Relaxed structures: SrAgAl2Si

Films of SrAgAl2Si with (010) faces were cut to different thicknesses. Each has the bulk's composition, and bare surfaces. Indices refer to the conventional cell of the ordered crystal (Imm2). On the tetragonal axes of the simpler crystal in which Al and Ag aren't told apart, (010) is of the type {100}. The in-plane lattice was held at the bulk's, and all atoms relaxed.

SrAgAl2Si (Imm2), relaxed in PBEsol:
{"group": "Imm2", "cell": {"a": 4.192, "b": 4.376, "c": 11.029}, "sites": [["Ag", "2b", 0, 0.5, 0.743], ["Al", "2a", 0, 0, 0.3838], ["Al", "2b", 0, 0.5, 0.245], ["Si", "2a", 0, 0, 0.61], ["Sr", "2a", 0, 0, 0.0006]]}

SrAgAl2Si (Imm2), relaxed in r2SCAN+SOC:
{"group": "Imm2", "cell": {"a": 4.233, "b": 4.438, "c": 11.07}, "sites": [["Ag", "2b", 0, 0.5, 0.7442], ["Al", "2a", 0, 0, 0.383], ["Al", "2b", 0, 0.5, 0.2448], ["Si", "2a", 0, 0, 0.61], ["Sr", "2a", 0, 0, 0.0004]]}

The (010) surface of SrAgAl2Si (Imm2), 4.4 Å film, relaxed in r2SCAN:
10
Lattice="11.0714 0 0 0 4.2333 0 0 0 15.1881" pbc="T T F"
Al 1.2 2.117 6.245
Ag 2.685 0 6.477
Sr 5.725 2.117 6.5
Si 9.802 2.117 6.645
Al 8.462 0 6.765
Al 2.926 2.117 8.423
Si 4.266 0 8.543
Sr 0.19 0 8.688
Ag 8.22 2.117 8.711
Al 6.735 0 8.943

The (010) surface of SrAgAl2Si (Imm2), 4.4 Å film, relaxed in PBEsol:
10
Lattice="11.029 0 0 0 4.1919 0 0 0 15.1881" pbc="T T F"
Al 1.223 2.096 6.246
Ag 2.707 0 6.529
Sr 5.658 2.096 6.531
Si 9.774 2.096 6.61
Al 8.405 0 6.718
Al 2.89 2.096 8.47
Si 4.26 0 8.578
Sr 0.144 0 8.657
Ag 8.221 2.096 8.659
Al 6.737 0 8.942

The (010) surface of SrAgAl2Si (Imm2), 4.4 Å film, relaxed in r2SCAN+SOC:
10
Lattice="11.0701 0 0 0 4.2332 0 0 0 15.1881" pbc="T T F"
Al 1.201 2.117 6.246
Ag 2.685 0 6.483
Sr 5.722 2.117 6.499
Si 9.801 2.117 6.642
Al 8.46 0 6.762
Al 2.925 2.117 8.426
Si 4.266 0 8.546
Sr 0.187 0 8.689
Ag 8.22 2.117 8.705
Al 6.737 0 8.942

The (010) surface of SrAgAl2Si (Imm2), 6.6 Å film, relaxed in r2SCAN:
15
Lattice="11.0714 0 0 0 4.2333 0 0 0 17.3761" pbc="T T F"
Al 1.209 2.117 6.345
Al 8.427 0 6.366
Sr 5.674 2.117 6.422
Si 9.768 2.117 6.421
Ag 2.666 0 6.829
Si 4.453 0 8.688
Al 6.947 0 8.688
Sr 10.957 0 8.688
Al 2.89 2.117 8.688
Ag 8.421 2.117 8.688
Ag 2.666 0 10.547
Al 8.427 0 11.01
Al 1.209 2.117 11.031
Sr 5.674 2.117 10.954
Si 9.768 2.117 10.955

The (010) surface of SrAgAl2Si (Imm2), 6.6 Å film, relaxed in PBEsol:
15
Lattice="11.029 0 0 0 4.1919 0 0 0 17.3761" pbc="T T F"
Al 8.379 0 6.379
Al 1.207 2.096 6.365
Si 9.729 2.096 6.446
Sr 5.638 2.096 6.462
Ag 2.67 0 6.851
Si 4.446 0 8.688
Al 6.928 0 8.688
Sr 10.916 0 8.688
Al 2.875 2.096 8.688
Ag 8.404 2.096 8.688
Ag 2.67 0 10.525
Sr 5.638 2.096 10.914
Si 9.729 2.096 10.93
Al 8.379 0 10.997
Al 1.207 2.096 11.011

The (010) surface of SrAgAl2Si (Imm2), 6.6 Å film, relaxed in r2SCAN+SOC:
15
Lattice="11.0701 0 0 0 4.2332 0 0 0 17.3761" pbc="T T F"
Al 1.209 2.117 6.347
Al 8.426 0 6.366
Sr 5.673 2.117 6.423
Si 9.767 2.117 6.423
Ag 2.665 0 6.832
Si 4.453 0 8.688
Al 6.947 0 8.688
Sr 10.955 0 8.688
Al 2.89 2.117 8.688
Ag 8.419 2.117 8.688
Ag 2.665 0 10.544
Al 8.426 0 11.01
Al 1.209 2.117 11.029
Sr 5.673 2.117 10.953
Si 9.767 2.117 10.953

The (010) surface of SrAgAl2Si (Imm2), 8.8 Å film, relaxed in r2SCAN:
20
Lattice="11.0714 0 0 0 4.2333 0 0 0 19.5642" pbc="T T F"
Al 1.215 2.117 6.235
Sr 5.652 2.117 6.401
Al 8.456 0 6.453
Si 9.767 2.117 6.463
Ag 2.667 0 6.649
Si 4.368 0 8.585
Al 6.892 0 8.64
Al 2.806 2.117 8.571
Sr 11.044 0 8.685
Ag 8.414 2.117 8.797
Ag 2.878 0 10.767
Al 1.357 2.117 10.924
Sr 5.508 2.117 10.879
Al 8.342 0 10.993
Si 9.903 2.117 10.979
Ag 8.203 2.117 12.915
Si 4.232 0 13.101
Al 2.921 2.117 13.111
Sr 0.116 0 13.163
Al 6.751 0 13.329

The (010) surface of SrAgAl2Si (Imm2), 8.8 Å film, relaxed in PBEsol:
20
Lattice="11.029 0 0 0 4.1919 0 0 0 19.5642" pbc="T T F"
Al 1.222 2.096 6.257
Sr 5.6 2.096 6.446
Al 8.407 0 6.475
Si 9.736 2.096 6.506
Ag 2.679 0 6.684
Si 4.353 0 8.612
Al 2.788 2.096 8.592
Al 6.862 0 8.654
Sr 11.006 0 8.693
Ag 8.397 2.096 8.8
Ag 2.882 0 10.764
Al 1.347 2.096 10.91
Sr 5.491 2.096 10.871
Al 8.302 0 10.972
Si 9.868 2.096 10.952
Ag 8.193 2.096 12.88
Sr 0.085 0 13.119
Si 4.221 0 13.059
Al 2.893 2.096 13.089
Al 6.736 0 13.307

The (010) surface of SrAgAl2Si (Imm2), 8.8 Å film, relaxed in r2SCAN+SOC:
20
Lattice="11.0701 0 0 0 4.2332 0 0 0 19.5642" pbc="T T F"
Al 1.216 2.117 6.237
Sr 5.651 2.117 6.402
Al 8.455 0 6.453
Si 9.766 2.117 6.464
Ag 2.666 0 6.652
Si 4.367 0 8.586
Al 6.892 0 8.64
Al 2.806 2.117 8.572
Sr 11.043 0 8.685
Ag 8.413 2.117 8.797
Ag 2.878 0 10.767
Al 1.357 2.117 10.924
Sr 5.508 2.117 10.879
Al 8.341 0 10.992
Si 9.902 2.117 10.978
Ag 8.202 2.117 12.912
Si 4.231 0 13.1
Al 2.92 2.117 13.111
Sr 0.116 0 13.162
Al 6.751 0 13.328

The (010) surface of SrAgAl2Si (Imm2), 10.9 Å film, relaxed in r2SCAN:
25
Lattice="11.0714 0 0 0 4.2333 0 0 0 21.7522" pbc="T T F"
Al 1.233 2.117 6.235
Al 8.448 0 6.405
Sr 5.59 2.117 6.369
Si 9.774 2.117 6.436
Ag 2.677 0 6.661
Si 4.355 0 8.613
Al 6.861 0 8.591
Sr 11.063 0 8.64
Al 2.824 2.117 8.588
Ag 8.386 2.117 8.735
Ag 2.871 0 10.876
Al 8.379 0 10.876
Al 1.345 2.117 10.876
Sr 5.525 2.117 10.876
Si 9.895 2.117 10.876
Ag 8.386 2.117 13.018
Si 4.355 0 13.139
Sr 11.063 0 13.112
Al 6.861 0 13.161
Al 2.824 2.117 13.164
Ag 2.677 0 15.091
Al 8.448 0 15.347
Si 9.774 2.117 15.316
Sr 5.59 2.117 15.384
Al 1.233 2.117 15.517

The (010) surface of SrAgAl2Si (Imm2), 10.9 Å film, relaxed in PBEsol:
25
Lattice="11.029 0 0 0 4.1919 0 0 0 21.7522" pbc="T T F"
Al 1.237 2.096 6.271
Al 8.4 0 6.445
Sr 5.546 2.096 6.437
Si 9.739 2.096 6.491
Ag 2.687 0 6.707
Al 6.832 0 8.621
Al 2.804 2.096 8.616
Si 4.338 0 8.656
Sr 11.018 0 8.661
Ag 8.369 2.096 8.757
Ag 2.876 0 10.876
Al 8.344 0 10.876
Al 1.334 2.096 10.876
Sr 5.509 2.096 10.876
Si 9.86 2.096 10.876
Ag 8.369 2.096 12.996
Si 4.338 0 13.096
Al 6.832 0 13.131
Sr 11.018 0 13.091
Al 2.804 2.096 13.136
Ag 2.687 0 15.046
Al 8.4 0 15.308
Sr 5.546 2.096 15.316
Si 9.739 2.096 15.261
Al 1.237 2.096 15.481

The (010) surface of SrAgAl2Si (Imm2), 10.9 Å film, relaxed in r2SCAN+SOC:
25
Lattice="11.0701 0 0 0 4.2332 0 0 0 21.7522" pbc="T T F"
Al 1.234 2.117 6.236
Al 8.448 0 6.406
Sr 5.589 2.117 6.369
Si 9.773 2.117 6.437
Ag 2.677 0 6.664
Si 4.354 0 8.614
Al 6.861 0 8.592
Sr 11.061 0 8.641
Al 2.824 2.117 8.589
Ag 8.385 2.117 8.735
Ag 2.871 0 10.876
Al 8.378 0 10.876
Al 1.345 2.117 10.876
Sr 5.525 2.117 10.876
Si 9.893 2.117 10.876
Ag 8.385 2.117 13.017
Si 4.354 0 13.138
Sr 11.061 0 13.111
Al 6.861 0 13.161
Al 2.824 2.117 13.163
Ag 2.677 0 15.088
Al 8.448 0 15.346
Si 9.773 2.117 15.315
Sr 5.589 2.117 15.383
Al 1.234 2.117 15.517
